Crystal record: C4H6N2S2Pb (Pmmn)

C4H6N2S2Pb was built from C4H6N2S2Sn (Pmmn) by replacing Sn by Pb.

How was it computed?
VASP relaxed the cell in HSE06+D3, with PBE PAW potentials (H, C, N, S, Pb_d), a 520 eV cutoff, Gaussian smearing of 0.02 eV, 25% exact exchange screened at 0.2 1/Å, and energies, forces and stresses corrected to twice the k-points along each axis by r2SCAN's change. A copy was also relaxed with r2SCAN+D3(BJ) (our DFT code) and r2SCAN+rVV10+SOC (our DFT code).

Computing times, on virtual CPUs of a shared AMD EPYC server
Method | k-points | One run
HSE06+D3 (VASP) | 2×2×3 | not given
r2SCAN+D3(BJ) (our DFT code) | 3×2×4 | 52 s on 1 CPU
MGGAC (VASP) | 3×2×4 | not given
r2SCAN+rVV10+SOC (our DFT code) | 3×2×4 | 1.8 min on 2 CPUs
HISS (our DFT code) | 2×1×2 | 47 s on 1 CPU
One run is the wall time to compute the 30-atom cell from scratch, at fixed geometry with those k-points, plus any analysis of its bands, orbitals and charges, which differs between methods. Semilocal runs correct the energies, forces and stresses of HSE06+D3 (VASP) for a coarse k-mesh, and a single run's time leaves them out.

The formation energy's elemental references include diamond-cubic C and the S8 molecule. HSE06+D3 (VASP): In tests on layered crystals, this functional mostly had a layer's own lattice within 1%, but put the layers 2 to 3% too far apart. The HSE06+D3 k-mesh is coarse, which can put its gap about 0.1 eV off.

Where are the atoms?
The crystal is orthorhombic, Pmmn (No. 59, origin choice 1), with a = 7.886 Å, b = 9.528 Å, c = 5.817 Å. Its sites are H 4f (0.299, 0, 0.825), 8g (0.316, 0.095, 0.558); C 4e (0, 0.208, 0.113), 4f (0.272, 0, 0.642); N 4e (0, 0.162, 0.300); S 4e (0, 0.277, 0.860); Pb 2a (0, 0, 0.602).

What is known of its stability?
At 0 K, rVV10 in our DFT code finds no imaginary vibration at the zone centre, though the machine-learned potential SevenNet-0+D3(BJ) finds it unstable, with imaginary vibration at the zone centre (down to 87i cm⁻¹).

What does the calculation predict?
Method | Band gap (eV) | Formation energy (eV/atom) | Volume per atom (Å³) | Harmonic-mean hole mass (m_e)
HSE06+D3 | 4.08 | n/a | 14.57 | n/a
r2SCAN+D3(BJ) | 3.15 | 0.014 | 14.09 | 1.22
r2SCAN+rVV10+SOC | 3.18 | 0.037 | 13.94 | 1.20

In HSE06+D3 the gap is indirect.